Relaxed structures: Pu2Rh2In

Shear strain was applied to Pu2Rh2In between [110] and [001]. The strain is the decrease of the right angle between them, in hundredths of a radian. Indices refer to the conventional cell of the ordered crystal (P4/mbm). Only the atoms relaxed in the strained cells.

Pu2Rh2In (P4/mbm), +1.5% shear strain between [110] and [001], spin-polarized, relaxed in PBEsol:
{"group": "C2/m", "cell": {"a": 10.49, "b": 10.49, "c": 3.666, "beta": 90.86}, "sites": [["In", "4e", 0.25, 0.25, 0], ["Pu", "4h", 0, 0.1645, 0.5], ["Pu", "4i", 0.1645, 0.5, 0.4966], ["Rh", "4g", 0, 0.361, 0], ["Rh", "4i", 0.139, 0, 0.0018]]}

Pu2Rh2In (P4/mbm), +3% shear strain between [110] and [001], spin-polarized, relaxed in PBEsol:
{"group": "C2/m", "cell": {"a": 10.491, "b": 10.49, "c": 3.667, "beta": 91.72}, "sites": [["In", "4e", 0.25, 0.25, 0], ["Pu", "4h", 0, 0.1644, 0.5], ["Pu", "4i", 0.1644, 0.5, 0.4933], ["Rh", "4g", 0, 0.361, 0], ["Rh", "4i", 0.139, 0, 0.0035]]}

Pu2Rh2In (P4/mbm), +4.5% shear strain between [110] and [001], spin-polarized, relaxed in PBEsol:
{"group": "C2/m", "cell": {"a": 10.492, "b": 10.49, "c": 3.667, "beta": 92.58}, "sites": [["In", "4e", 0.25, 0.25, 0], ["Pu", "4h", 0, 0.1642, 0.5], ["Pu", "4i", 0.1643, 0.5, 0.4902], ["Rh", "4g", 0, 0.3609, 0], ["Rh", "4i", 0.139, 0, 0.0051]]}
